Relaxed structures: InGa2As3

In InGa2As3, one As atom in 15 (next to 3 Ga and 1 In) was replaced by Si or Ge. All runs used one cell of 30 atoms, in which the atoms and the lattice relaxed.

Si substituting for As (next to 3 Ga and 1 In) in InGa2As3 (Imm2), 1 in 15, relaxed in PBEsol (GPAW):
30
Lattice="-6.1409 -6.157 -2.9241 -6.1445 6.1624 -2.9278 8.1793 -0.0007 -5.8287" pbc="T T T"
As -6.144 0.018 -10.086
As -2.038 -0.005 -10.076
Ga -2.052 2.08 -8.766
Ga -2.062 -2.078 -8.747
As -0.004 -2.16 -7.364
As -4.119 -2.148 -7.364
As 4.095 -2.138 -7.353
As -4.103 2.143 -7.378
As -0.005 2.143 -7.364
As 4.078 2.141 -7.354
In -4.097 0.003 -5.852
In -0.02 -0.01 -5.855
In -8.185 0.073 -5.9
Ga -4.045 -4.074 -5.807
Ga -0.053 -4.079 -5.795
In 4.077 -0.001 -5.828
Ga -4.093 4.08 -5.848
Ga -0.015 4.091 -5.849
As -6.142 -4.014 -4.461
Si -2.056 -4.006 -4.45
As -6.147 4.027 -4.452
As -2.053 4.029 -4.436
As -6.158 -0.009 -4.247
As -2.056 -0.002 -4.224
As 2.018 0.007 -4.23
Ga -2.041 -2.128 -2.955
In -6.123 -6.15 -2.932
Ga -6.131 -2.084 -2.924
Ga -6.139 2.079 -2.941
Ga -2.053 2.087 -2.923

Ge substituting for As (next to 3 Ga and 1 In) in InGa2As3 (Imm2), 1 in 15, relaxed in PBEsol (GPAW):
30
Lattice="-6.1498 -6.1592 -2.9283 -6.1545 6.1654 -2.9315 8.1913 -0.0016 -5.8352" pbc="T T T"
As -6.154 0.015 -10.108
As -2.046 -0.005 -10.083
Ga -2.068 -2.082 -8.758
Ga -2.049 2.081 -8.772
As -0.004 -2.16 -7.379
As -4.13 -2.146 -7.377
As 4.097 -2.139 -7.355
As -4.103 2.143 -7.386
As -0.003 2.142 -7.371
As 4.081 2.143 -7.364
In -4.103 0.002 -5.858
In -0.022 -0.014 -5.863
In -8.197 0.052 -5.89
Ga -4.1 4.082 -5.857
Ga -0.016 4.094 -5.859
Ga -4.076 -4.077 -5.828
Ga -0.029 -4.083 -5.818
In 4.08 0.003 -5.834
As -6.16 -4.015 -4.465
Ge -2.061 -4.004 -4.461
As -6.151 4.03 -4.454
As -2.057 4.028 -4.446
As -6.161 -0.008 -4.25
As -2.06 0.001 -4.232
As 2.017 0.003 -4.24
In -6.128 -6.152 -2.935
Ga -6.137 -2.083 -2.927
Ga -2.043 -2.109 -2.938
Ga -6.149 2.081 -2.943
Ga -2.061 2.089 -2.926
